Relaxed structures: Ti3InC

In Ti3InC, every Ti atom was replaced by Mg or Sc. Each began in the structure of Ti3InC, and the atoms and the lattice relaxed within its symmetry.

Ti3InC (Pm-3m), relaxed in PBEsol+SOC (VASP):
{"group": "Pm-3m", "cell": {"a": 4.199}, "sites": [["C", "1b", 0.5, 0.5, 0.5], ["In", "1a", 0, 0, 0], ["Ti", "3c", 0, 0.5, 0.5]]}

Mg3InC (Pm-3m), relaxed in PBEsol+SOC (VASP):
{"group": "Pm-3m", "cell": {"a": 4.453}, "sites": [["C", "1b", 0.5, 0.5, 0.5], ["In", "1a", 0, 0, 0], ["Mg", "3c", 0, 0.5, 0.5]]}

Mg3InC (Pm-3m), relaxed in r2SCAN (our DFT code):
{"group": "Pm-3m", "cell": {"a": 4.466}, "sites": [["C", "1b", 0.5, 0.5, 0.5], ["In", "1a", 0, 0, 0], ["Mg", "3c", 0, 0.5, 0.5]]}

Mg3InC (Pm-3m), relaxed in PBE (CP2K):
{"group": "Pm-3m", "cell": {"a": 4.558}, "sites": [["C", "1b", 0.5, 0.5, 0.5], ["In", "1a", 0, 0, 0], ["Mg", "3c", 0, 0.5, 0.5]]}

Sc3InC (Pm-3m), relaxed in PBEsol+SOC (VASP):
{"group": "Pm-3m", "cell": {"a": 4.505}, "sites": [["C", "1b", 0.5, 0.5, 0.5], ["In", "1a", 0, 0, 0], ["Sc", "3c", 0, 0.5, 0.5]]}

Sc3InC (Pm-3m), relaxed in PBE (CP2K):
{"group": "Pm-3m", "cell": {"a": 4.549}, "sites": [["C", "1b", 0.5, 0.5, 0.5], ["In", "1a", 0, 0, 0], ["Sc", "3c", 0, 0.5, 0.5]]}

Sc3InC (Pm-3m), held on the lattice of Ti3InC, relaxed in PBEsol+SOC (VASP):
{"group": "Pm-3m", "cell": {"a": 4.199}, "sites": [["C", "1b", 0.5, 0.5, 0.5], ["In", "1a", 0, 0, 0], ["Sc", "3c", 0, 0.5, 0.5]]}

Sc3InC (Pm-3m), held on the lattice of Ti3InC, relaxed in PBE (CP2K):
{"group": "Pm-3m", "cell": {"a": 4.248}, "sites": [["C", "1b", 0.5, 0.5, 0.5], ["In", "1a", 0, 0, 0], ["Sc", "3c", 0, 0.5, 0.5]]}
